Relaxed structures: In4Ga2TeSe5

In In4Ga2TeSe5, one Ga atom in 6 (next to 1 In and 3 Se) was replaced by Si, Zn or Ge. All runs used one cell of 36 atoms, in which the atoms and the lattice relaxed.

In4Ga2TeSe5 (P3m1), relaxed in r2SCAN+D3(BJ) (VASP):
{"group": "P3m1", "cell": {"a": 3.986, "c": 25.118}, "sites": [["Ga", "1a", 0, 0, 0.001], ["Ga", "1b", "1/3", "2/3", 0.6614], ["In", "1a", 0, 0, 0.8968], ["In", "1b", "1/3", "2/3", 0.5577], ["In", "1c", "2/3", "1/3", 0.22], ["In", "1c", "2/3", "1/3", 0.3309], ["Se", "1a", 0, 0, 0.1687], ["Se", "1a", 0, 0, 0.3819], ["Se", "1b", "1/3", "2/3", 0.0431], ["Se", "1b", "1/3", "2/3", 0.8456], ["Se", "1c", "2/3", "1/3", 0.5066], ["Te", "1c", "2/3", "1/3", 0.7131]]}

In4Ga2TeSe5 (P3m1), relaxed in rev-vdW-DF2 (VASP):
{"group": "P3m1", "cell": {"a": 4.023, "c": 24.923}, "sites": [["Ga", "1a", 0, 0, 0.0017], ["Ga", "1b", "1/3", "2/3", 0.6624], ["In", "1a", 0, 0, 0.8958], ["In", "1b", "1/3", "2/3", 0.5569], ["In", "1c", "2/3", "1/3", 0.2192], ["In", "1c", "2/3", "1/3", 0.3317], ["Se", "1a", 0, 0, 0.1668], ["Se", "1a", 0, 0, 0.384], ["Se", "1b", "1/3", "2/3", 0.0451], ["Se", "1b", "1/3", "2/3", 0.8433], ["Se", "1c", "2/3", "1/3", 0.5046], ["Te", "1c", "2/3", "1/3", 0.7154]]}

Si substituting for Ga (next to 1 In and 3 Se) in In4Ga2TeSe5 (P3m1), 1 in 6, spin-polarized, relaxed in r2SCAN+D3(BJ) (VASP):
{"group": "P31m", "cell": {"a": 6.931, "c": 24.998}, "sites": [["Ga", "2b", "1/3", "2/3", 0.997], ["Ga", "3c", 0, 0.6667, 0.3382], ["In", "1a", 0, 0, 0.1026], ["In", "2b", "1/3", "2/3", 0.1022], ["In", "3c", 0, 0.335, 0.6694], ["In", "3c", 0, 0.3351, 0.7809], ["In", "3c", 0, 0.6667, 0.4425], ["Se", "1a", 0, 0, 0.6193], ["Se", "1a", 0, 0, 0.831], ["Se", "2b", "1/3", "2/3", 0.6182], ["Se", "2b", "1/3", "2/3", 0.8329], ["Se", "3c", 0, 0.3333, 0.4936], ["Se", "3c", 0, 0.6687, 0.1534], ["Se", "3c", 0, 0.6934, 0.9579], ["Si", "1a", 0, 0, 0.9982], ["Te", "3c", 0, 0.3334, 0.2865]]}

Si substituting for Ga (next to 1 In and 3 Se) in In4Ga2TeSe5 (P3m1), 1 in 6, spin-polarized, relaxed in rev-vdW-DF2 (VASP):
{"group": "P31m", "cell": {"a": 6.997, "c": 24.817}, "sites": [["Ga", "2b", "1/3", "2/3", 0.0035], ["Ga", "3c", 0, 0.3333, 0.6629], ["In", "1a", 0, 0, 0.896], ["In", "2b", "1/3", "2/3", 0.8963], ["In", "3c", 0, 0.3333, 0.5568], ["In", "3c", 0, 0.6646, 0.2184], ["In", "3c", 0, 0.6646, 0.3315], ["Se", "1a", 0, 0, 0.1673], ["Se", "1a", 0, 0, 0.3828], ["Se", "2b", "1/3", "2/3", 0.165], ["Se", "2b", "1/3", "2/3", 0.3842], ["Se", "3c", 0, 0.305, 0.0442], ["Se", "3c", 0, 0.3306, 0.8438], ["Se", "3c", 0, 0.6667, 0.5046], ["Si", "1a", 0, 0, 0.0023], ["Te", "3c", 0, 0.6665, 0.7159]]}

Zn substituting for Ga (next to 1 In and 3 Se) in In4Ga2TeSe5 (P3m1), 1 in 6, spin-polarized, relaxed in r2SCAN+D3(BJ) (VASP):
{"group": "P31m", "cell": {"a": 6.926, "c": 24.731}, "sites": [["Ga", "2b", "1/3", "2/3", 0.9987], ["Ga", "3c", 0, 0.6667, 0.3355], ["In", "1a", 0, 0, 0.0988], ["In", "2b", "1/3", "2/3", 0.1048], ["In", "3c", 0, 0.333, 0.7832], ["In", "3c", 0, 0.3332, 0.6707], ["In", "3c", 0, 0.6667, 0.4409], ["Se", "1a", 0, 0, 0.6189], ["Se", "1a", 0, 0, 0.835], ["Se", "2b", "1/3", "2/3", 0.6191], ["Se", "2b", "1/3", "2/3", 0.8346], ["Se", "3c", 0, 0.3334, 0.4924], ["Se", "3c", 0, 0.658, 0.9588], ["Se", "3c", 0, 0.6704, 0.155], ["Te", "3c", 0, 0.3335, 0.2834], ["Zn", "1a", 0, 0, 0.9925]]}

Zn substituting for Ga (next to 1 In and 3 Se) in In4Ga2TeSe5 (P3m1), 1 in 6, spin-polarized, relaxed in rev-vdW-DF2 (VASP):
{"group": "P31m", "cell": {"a": 6.99, "c": 24.58}, "sites": [["Ga", "2b", "1/3", "2/3", 0.9985], ["Ga", "3c", 0, 0.6668, 0.335], ["In", "1a", 0, 0, 0.0994], ["In", "2b", "1/3", "2/3", 0.1062], ["In", "3c", 0, 0.3332, 0.7834], ["In", "3c", 0, 0.3333, 0.6693], ["In", "3c", 0, 0.6666, 0.442], ["Se", "1a", 0, 0, 0.6164], ["Se", "1a", 0, 0, 0.8363], ["Se", "2b", "1/3", "2/3", 0.6165], ["Se", "2b", "1/3", "2/3", 0.8361], ["Se", "3c", 0, 0.3333, 0.4947], ["Se", "3c", 0, 0.6579, 0.957], ["Se", "3c", 0, 0.6709, 0.1575], ["Te", "3c", 0, 0.3335, 0.2815], ["Zn", "1a", 0, 0, 0.9915]]}

Ge substituting for Ga (next to 1 In and 3 Se) in In4Ga2TeSe5 (P3m1), 1 in 6, spin-polarized, relaxed in r2SCAN+D3(BJ) (VASP):
{"group": "P31m", "cell": {"a": 6.942, "c": 25.045}, "sites": [["Ga", "2b", "1/3", "2/3", 0], ["Ga", "3c", 0, 0.6667, 0.3387], ["Ge", "1a", 0, 0, 0.9925], ["In", "1a", 0, 0, 0.1026], ["In", "2b", "1/3", "2/3", 0.104], ["In", "3c", 0, 0.3325, 0.7803], ["In", "3c", 0, 0.3326, 0.6691], ["In", "3c", 0, 0.6667, 0.4428], ["Se", "1a", 0, 0, 0.618], ["Se", "1a", 0, 0, 0.8318], ["Se", "2b", "1/3", "2/3", 0.6186], ["Se", "2b", "1/3", "2/3", 0.831], ["Se", "3c", 0, 0.3334, 0.4936], ["Se", "3c", 0, 0.6458, 0.9563], ["Se", "3c", 0, 0.668, 0.1544], ["Te", "3c", 0, 0.3334, 0.2872]]}

Ge substituting for Ga (next to 1 In and 3 Se) in In4Ga2TeSe5 (P3m1), 1 in 6, spin-polarized, relaxed in rev-vdW-DF2 (VASP) (doubtful):
{"group": "P31m", "cell": {"a": 7.002, "c": 24.767}, "sites": [["Ga", "2b", "1/3", "2/3", 0.9997], ["Ga", "3c", 0, 0.3333, 0.6628], ["Ge", "1a", 0, 0, 0.0109], ["In", "1a", 0, 0, 0.8981], ["In", "2b", "1/3", "2/3", 0.8937], ["In", "3c", 0, 0.3333, 0.5566], ["In", "3c", 0, 0.6672, 0.2184], ["In", "3c", 0, 0.6675, 0.3317], ["Se", "1a", 0, 0, 0.1655], ["Se", "1a", 0, 0, 0.3843], ["Se", "2b", "1/3", "2/3", 0.1663], ["Se", "2b", "1/3", "2/3", 0.3838], ["Se", "3c", 0, 0.3302, 0.8424], ["Se", "3c", 0, 0.3592, 0.0463], ["Se", "3c", 0, 0.6667, 0.5044], ["Te", "3c", 0, 0.6664, 0.7157]]}
